Relaxed structures: MgZn2WO6

In MgZn2WO6, one Zn atom in 8 (3-fold site) was replaced by Al, Cu or In. All runs used one cell of 40 atoms, in which the atoms and the lattice relaxed.

MgZn2WO6 (R3), relaxed in r2SCAN:
{"group": "R3", "cell": {"a": 5.165, "c": 13.819}, "sites": [["Mg", "3a", 0, 0, 0.0015], ["O", "9b", 0.0115, 0.371, 0.2391], ["O", "9b", 0.0501, 0.6846, 0.0751], ["W", "3a", 0, 0, 0.5041], ["Zn", "3a", 0, 0, 0.2924], ["Zn", "3a", 0, 0, 0.7563]]}

MgZn2WO6 (R3), relaxed in r2SCAN+D3(BJ):
{"group": "R3", "cell": {"a": 5.149, "c": 13.76}, "sites": [["Mg", "3a", 0, 0, 0.0013], ["O", "9b", 0.0101, 0.3704, 0.239], ["O", "9b", 0.0499, 0.6852, 0.075], ["W", "3a", 0, 0, 0.5039], ["Zn", "3a", 0, 0, 0.292], ["Zn", "3a", 0, 0, 0.7576]]}

Al substituting for Zn (3-fold site) in MgZn2WO6 (R3), 1 in 8, spin-polarized, relaxed in r2SCAN:
{"group": "R3", "cell": {"a": 10.274, "c": 13.856}, "sites": [["Al", "3a", 0, 0, 0.1957], ["Mg", "3a", 0, 0, 0.9915], ["Mg", "9b", 0.0085, 0.5039, 0.9987], ["O", "9b", 0.0052, 0.3262, 0.7569], ["O", "9b", 0.0122, 0.8187, 0.7587], ["O", "9b", 0.0148, 0.8512, 0.4321], ["O", "9b", 0.0181, 0.1828, 0.9225], ["O", "9b", 0.0313, 0.6903, 0.9297], ["O", "9b", 0.1547, 0.0158, 0.5932], ["O", "9b", 0.1559, 0.1422, 0.1008], ["O", "9b", 0.1696, 0.0096, 0.2518], ["W", "3a", 0, 0, 0.4979], ["W", "9b", 0.0004, 0.4916, 0.499], ["Zn", "3a", 0, 0, 0.7109], ["Zn", "9b", 0.003, 0.5102, 0.7133], ["Zn", "9b", 0.0095, 0.5103, 0.2488]]}

Al substituting for Zn (3-fold site) in MgZn2WO6 (R3), 1 in 8, spin-polarized, relaxed in PBEsol:
{"group": "R3", "cell": {"a": 10.277, "c": 13.854}, "sites": [["Al", "3a", 0, 0, 0.1941], ["Mg", "3a", 0, 0, 0.9909], ["Mg", "9b", 0.0098, 0.5044, 0.9992], ["O", "9b", 0.0041, 0.3268, 0.7565], ["O", "9b", 0.0141, 0.8507, 0.4314], ["O", "9b", 0.0141, 0.8187, 0.7574], ["O", "9b", 0.0161, 0.1827, 0.9216], ["O", "9b", 0.0322, 0.6913, 0.9296], ["O", "9b", 0.1554, 0.017, 0.5936], ["O", "9b", 0.1567, 0.1416, 0.0997], ["O", "9b", 0.1699, 0.0092, 0.2503], ["W", "3a", 0, 0, 0.4977], ["W", "9b", 0.0014, 0.4911, 0.4994], ["Zn", "3a", 0, 0, 0.7089], ["Zn", "9b", 0.0036, 0.511, 0.7147], ["Zn", "9b", 0.0118, 0.5123, 0.2536]]}

Al substituting for Zn (3-fold site) in MgZn2WO6 (R3), 1 in 8, spin-polarized, relaxed in r2SCAN+D3(BJ):
{"group": "R3", "cell": {"a": 10.242, "c": 13.796}, "sites": [["Al", "3a", 0, 0, 0.1964], ["Mg", "3a", 0, 0, 0.9919], ["Mg", "9b", 0.008, 0.5036, 0.9989], ["O", "9b", 0.0046, 0.3255, 0.7573], ["O", "9b", 0.0105, 0.818, 0.7593], ["O", "9b", 0.0155, 0.8509, 0.4323], ["O", "9b", 0.0186, 0.1827, 0.923], ["O", "9b", 0.0308, 0.6894, 0.9296], ["O", "9b", 0.1549, 0.0156, 0.5934], ["O", "9b", 0.1556, 0.1424, 0.1009], ["O", "9b", 0.1698, 0.0098, 0.2526], ["W", "3a", 0, 0, 0.4984], ["W", "9b", 0.0003, 0.4922, 0.499], ["Zn", "3a", 0, 0, 0.7116], ["Zn", "9b", 0.0025, 0.5094, 0.713], ["Zn", "9b", 0.0088, 0.5097, 0.2456]]}

Cu substituting for Zn (3-fold site) in MgZn2WO6 (R3), 1 in 8, spin-polarized, relaxed in r2SCAN:
{"group": "R3", "cell": {"a": 10.315, "c": 13.827}, "sites": [["Cu", "3a", 0, 0, 0.2146], ["Mg", "3a", 0, 0, 0.9967], ["Mg", "9b", 0.0026, 0.5014, 0.999], ["O", "9b", 0.0062, 0.322, 0.7602], ["O", "9b", 0.0069, 0.8198, 0.7618], ["O", "9b", 0.0149, 0.8519, 0.4301], ["O", "9b", 0.0231, 0.1824, 0.9243], ["O", "9b", 0.0258, 0.6841, 0.9267], ["O", "9b", 0.1517, 0.0111, 0.5928], ["O", "9b", 0.1598, 0.4765, 0.9247], ["O", "9b", 0.1692, 0.1525, 0.0962], ["W", "3a", 0, 0, 0.4961], ["W", "9b", 0, 0.4979, 0.4974], ["Zn", "3a", 0, 0, 0.7077], ["Zn", "9b", 0.0031, 0.5026, 0.2443], ["Zn", "9b", 0.1656, 0.8304, 0.0418]]}

Cu substituting for Zn (3-fold site) in MgZn2WO6 (R3), 1 in 8, spin-polarized, relaxed in PBEsol:
{"group": "R3", "cell": {"a": 10.317, "c": 13.844}, "sites": [["Cu", "3a", 0, 0, 0.2522], ["Mg", "3a", 0, 0, 0.9985], ["Mg", "9b", 0.0002, 0.5002, 0.9996], ["O", "9b", 0.0055, 0.8212, 0.7609], ["O", "9b", 0.006, 0.3215, 0.761], ["O", "9b", 0.0122, 0.8508, 0.4283], ["O", "9b", 0.0253, 0.6819, 0.924], ["O", "9b", 0.0254, 0.1838, 0.9247], ["O", "9b", 0.1508, 0.0088, 0.5919], ["O", "9b", 0.1599, 0.4765, 0.9247], ["O", "9b", 0.1744, 0.1555, 0.0909], ["W", "3a", 0, 0, 0.4959], ["W", "9b", 0.1663, 0.8316, 0.8282], ["Zn", "3a", 0, 0, 0.7072], ["Zn", "9b", 0.1664, 0.3336, 0.0396], ["Zn", "9b", 0.1667, 0.833, 0.5791]]}

Cu substituting for Zn (3-fold site) in MgZn2WO6 (R3), 1 in 8, spin-polarized, relaxed in r2SCAN+D3(BJ):
{"group": "R3", "cell": {"a": 10.282, "c": 13.766}, "sites": [["Cu", "3a", 0, 0, 0.2138], ["Mg", "3a", 0, 0, 0.9969], ["Mg", "9b", 0.0025, 0.5014, 0.9993], ["O", "9b", 0.0056, 0.3217, 0.7602], ["O", "9b", 0.0061, 0.8193, 0.7618], ["O", "9b", 0.0155, 0.8517, 0.4302], ["O", "9b", 0.0229, 0.182, 0.9243], ["O", "9b", 0.0258, 0.6838, 0.9268], ["O", "9b", 0.1521, 0.0115, 0.5929], ["O", "9b", 0.1596, 0.4766, 0.9248], ["O", "9b", 0.1686, 0.1522, 0.096], ["W", "3a", 0, 0, 0.4964], ["W", "9b", 0, 0.4979, 0.4976], ["Zn", "3a", 0, 0, 0.7085], ["Zn", "9b", 0.0031, 0.5027, 0.243], ["Zn", "9b", 0.1656, 0.8303, 0.0422]]}

In substituting for Zn (3-fold site) in MgZn2WO6 (R3), 1 in 8, spin-polarized, relaxed in r2SCAN:
{"group": "R3", "cell": {"a": 10.395, "c": 13.838}, "sites": [["In", "3a", 0, 0, 0.2137], ["Mg", "3a", 0, 0, 0.9965], ["Mg", "9b", 0.1668, 0.3339, 0.3327], ["O", "9b", 0.0057, 0.8203, 0.7573], ["O", "9b", 0.0086, 0.3528, 0.4232], ["O", "9b", 0.0153, 0.854, 0.4276], ["O", "9b", 0.018, 0.1747, 0.9208], ["O", "9b", 0.0277, 0.6872, 0.9272], ["O", "9b", 0.151, 0.0103, 0.5905], ["O", "9b", 0.1514, 0.4683, 0.9266], ["O", "9b", 0.1678, 0.1512, 0.0988], ["W", "3a", 0, 0, 0.4947], ["W", "9b", 0.0104, 0.5011, 0.4979], ["Zn", "3a", 0, 0, 0.7071], ["Zn", "9b", 0.0048, 0.5046, 0.2526], ["Zn", "9b", 0.1622, 0.8289, 0.045]]}

In substituting for Zn (3-fold site) in MgZn2WO6 (R3), 1 in 8, spin-polarized, relaxed in PBEsol:
{"group": "R3", "cell": {"a": 10.401, "c": 13.806}, "sites": [["In", "3a", 0, 0, 0.2151], ["Mg", "3a", 0, 0, 0.9969], ["Mg", "9b", 0.1669, 0.3338, 0.3331], ["O", "9b", 0.0063, 0.8209, 0.7568], ["O", "9b", 0.0079, 0.3523, 0.4225], ["O", "9b", 0.0147, 0.8535, 0.4267], ["O", "9b", 0.0172, 0.1741, 0.9201], ["O", "9b", 0.0276, 0.6876, 0.9272], ["O", "9b", 0.1506, 0.4673, 0.9261], ["O", "9b", 0.1511, 0.0102, 0.5903], ["O", "9b", 0.1684, 0.1515, 0.0987], ["W", "3a", 0, 0, 0.4946], ["W", "9b", 0.0104, 0.5011, 0.4979], ["Zn", "3a", 0, 0, 0.7066], ["Zn", "9b", 0.005, 0.5046, 0.2552], ["Zn", "9b", 0.1622, 0.8288, 0.0454]]}

In substituting for Zn (3-fold site) in MgZn2WO6 (R3), 1 in 8, spin-polarized, relaxed in r2SCAN+D3(BJ):
{"group": "R3", "cell": {"a": 10.364, "c": 13.779}, "sites": [["In", "3a", 0, 0, 0.2142], ["Mg", "3a", 0, 0, 0.997], ["Mg", "9b", 0.1668, 0.334, 0.3329], ["O", "9b", 0.0048, 0.8199, 0.7573], ["O", "9b", 0.009, 0.3526, 0.4232], ["O", "9b", 0.0157, 0.8538, 0.4274], ["O", "9b", 0.018, 0.1743, 0.921], ["O", "9b", 0.0276, 0.6866, 0.927], ["O", "9b", 0.151, 0.4681, 0.9267], ["O", "9b", 0.1514, 0.0107, 0.5904], ["O", "9b", 0.1676, 0.151, 0.0985], ["W", "3a", 0, 0, 0.4948], ["W", "9b", 0.0104, 0.5013, 0.498], ["Zn", "3a", 0, 0, 0.7075], ["Zn", "9b", 0.0046, 0.5045, 0.2519], ["Zn", "9b", 0.1624, 0.8291, 0.0454]]}
